Crystal record: MgSc2ZrO (P4/mmm)

The starting structure is a calculated one from the Alexandria database (agm001626086).

How was it computed?
We optimised the atoms and lattice with plane-wave r2SCAN in our DFT code, keeping the symmetry. For comparison we relaxed it with PBEsol (our DFT code).

Computing times, on virtual CPUs of a shared AMD EPYC server
Method | k-points | One run
r2SCAN (our DFT code) | 8×8×8 | 41 s on 1 CPU
PBEsol (our DFT code) | 8×8×8 | 41 s on 1 CPU
SCAN (VASP) | 8×8×8 | not given
MS-PBEl (VASP) | 8×8×8 | not given
HSE06 (our DFT code) | 7×7×7 | 50 s on 2 CPUs
One run is the wall time to compute the 5-atom cell from scratch, at fixed geometry with those k-points, plus any analysis of its bands, orbitals and charges, which differs between methods.

The plasma energy is the unscreened one, from the bands' slopes on the Fermi surface, which was sampled on a fine grid of its own, and not on the k-mesh. It is not the plasmon's energy, which is shifted by transitions between bands. Among metals that have been measured, Drude fits to optical data mostly come within 10% of such values for simple and noble metals. They are up to about 40% lower for transition metals and their compounds, and lower still for strongly correlated ones. The mean over directions is a root mean square. The resistivity is only the part that phonons cause in a perfect, ordered crystal, by the Boltzmann equation with harmonic phonons and no thermal expansion. In tests, half of 74 compounds measured 1.1 to 2 times r2SCAN's value, or 1.2 to 2.1 times PBEsol's, in part from their defects. A quarter measured more, carbides often several times as much, and a few about a third less than was computed. Oxides are less sure: in IrO₂, both functionals give only about a quarter of a clean crystal's value. The mean over directions is the inverse of the mean conductivity, and is near a polycrystal's value.

Where are the atoms?
The crystal is tetragonal (P4/mmm). Its primitive cell in JSON:
{"lattice_angstrom": [[4.4359, 0.0, 0.0], [0.0, 4.4359, 0.0], [0.0, 0.0, 4.559]], "species": ["O", "Mg", "Sc", "Sc", "Zr"], "fractional": [[0.5, 0.5, 0.5], [0.0, 0.0, 0.0], [0.0, 0.5, 0.5], [0.5, 0.0, 0.5], [0.5, 0.5, 0.0]]}

What is known of its stability?
At 0 K, r2SCAN finds no imaginary vibration in a supercell of 135 atoms.

What does the calculation predict?
Formation energy (eV/atom): r2SCAN gives −1.271, PBEsol gives −1.239
Volume per atom (Å³): r2SCAN gives 17.94, PBEsol gives 17.47
Resistivity from phonons at 300 K (mean over directions), in μΩ cm: r2SCAN gives 34.2, PBEsol gives 25.5
Drude plasma energy (mean over directions), in eV: r2SCAN gives 3.64, PBEsol gives 3.65

It has no band gap in r2SCAN, and the states at the Fermi level are mainly Sc d and Zr d. It has none in HSE06 either.